Relaxed structures: NaScPb2O6

In NaScPb2O6, a fraction x of the Pb atoms was replaced by Ti. Every composition used one cell of 10 atoms with 2 of these sites, and the atoms and the lattice relaxed.

NaScPb2O6 (R3), relaxed in r2SCAN+rVV10 (our DFT code):
{"group": "R3", "cell": {"a": 5.57, "c": 14.662}, "sites": [["Na", "3a", 0, 0, 0.999], ["O", "9b", 0.0229, 0.3532, 0.547], ["O", "9b", 0.0245, 0.7331, 0.3877], ["Pb", "3a", 0, 0, 0.2781], ["Pb", "3a", 0, 0, 0.7805], ["Sc", "3a", 0, 0, 0.4895]]}

NaScPb2O6 (R3), relaxed in LDA (CP2K):
{"group": "R3", "cell": {"a": 5.493, "c": 14.448}, "sites": [["Na", "3a", 0, 0, 0.9996], ["O", "9b", 0.0219, 0.355, 0.5468], ["O", "9b", 0.0256, 0.7341, 0.3879], ["Pb", "3a", 0, 0, 0.2778], ["Pb", "3a", 0, 0, 0.7798], ["Sc", "3a", 0, 0, 0.49]]}

NaScTiPbO6 (R3), relaxed in PBEsol (our DFT code):
{"group": "R3", "cell": {"a": 5.357, "c": 14.539}, "sites": [["Na", "3a", 0, 0, 0.9951], ["O", "9b", 0.0362, 0.3672, 0.7904], ["O", "9b", 0.0776, 0.7373, 0.2775], ["Pb", "3a", 0, 0, 0.7219], ["Sc", "3a", 0, 0, 0.5104], ["Ti", "3a", 0, 0, 0.2177]]}

NaScTiPbO6 (R3), relaxed in r2SCAN+rVV10 (our DFT code):
{"group": "R3", "cell": {"a": 5.351, "c": 14.475}, "sites": [["Na", "3a", 0, 0, 0.9963], ["O", "9b", 0.0367, 0.3664, 0.7898], ["O", "9b", 0.0747, 0.7345, 0.2779], ["Pb", "3a", 0, 0, 0.7216], ["Sc", "3a", 0, 0, 0.5098], ["Ti", "3a", 0, 0, 0.218]]}

NaScTiPbO6 (R3), relaxed in LDA (CP2K):
{"group": "R3", "cell": {"a": 5.289, "c": 14.26}, "sites": [["Na", "3a", 0, 0, 0.9953], ["O", "9b", 0.0378, 0.3648, 0.7899], ["O", "9b", 0.0763, 0.7346, 0.2782], ["Pb", "3a", 0, 0, 0.722], ["Sc", "3a", 0, 0, 0.5095], ["Ti", "3a", 0, 0, 0.2176]]}
